Cubic NiCuSi from first principles

The starting structure is that of NiSi2 (Fm-3m), with 1/2 of the Si replaced by Cu in one ordered arrangement.

Method
VASP relaxed the cell in PBEsol, with PBE PAW potentials (Si, Ni, Cu), a 500 eV cutoff, Gaussian smearing of 0.1 eV. A copy was also relaxed with the machine-learned potential PET-OMat-S.

Computing times, on virtual CPUs of a shared server
Method | k-points | One run
PBEsol (VASP) | 13×13×13 | 28 s on 1 CPU
r2SCAN (VASP) | 13×13×13 | 2 min on 1 CPU
PET-OMat-S | n/a | under 1 s on 1 CPU
One run is the wall time to compute the 3-atom cell from scratch, at fixed geometry with those k-points, plus any analysis of its bands, orbitals and charges, which differs between methods.

The density of states is a broadened average over interpolated bands, and can be 20% or more from the value at the Fermi level itself. The properties listed below are for a state with no moment on Ni. The Fermi velocity is from interpolated bands, which at times puts it 10 to 20% too low.

Properties
Formation energy (eV/atom): PBEsol gives −0.137, PET-OMat-S gives −0.094
Volume per atom (Å³): PBEsol gives 12.91, PET-OMat-S gives 13.34
Bulk modulus (GPa): PBEsol gives 160, PET-OMat-S gives 147
Density of states at E_F (states/eV per atom): PBEsol gives 0.48
Shear modulus (GPa): PBEsol gives 20, PET-OMat-S gives 13
Debye temperature from elasticity (K): PBEsol gives 252, PET-OMat-S gives 206
Highest phonon at Γ (cm⁻¹): PBEsol gives 322, PET-OMat-S gives 307
Mean Fermi velocity (10⁵ m/s): PBEsol gives 8.2

It has no band gap in PBEsol, and the states at the Fermi level are mainly Ni d and Cu d.

Stability
At 0 K, PBEsol finds no imaginary vibration at the zone centre.

Structure
data_NiCuSi
_symmetry_space_group_name_H-M 'F-43m'
_symmetry_Int_Tables_number 216
_cell_length_a 5.371
_cell_length_b 5.371
_cell_length_c 5.371
_cell_angle_alpha 90
_cell_angle_beta 90
_cell_angle_gamma 90
loop_
_atom_site_label
_atom_site_fract_x
_atom_site_fract_y
_atom_site_fract_z
Si1 0.25 0.25 0.25
Ni1 0 0 0
Cu1 0.25 0.25 0.75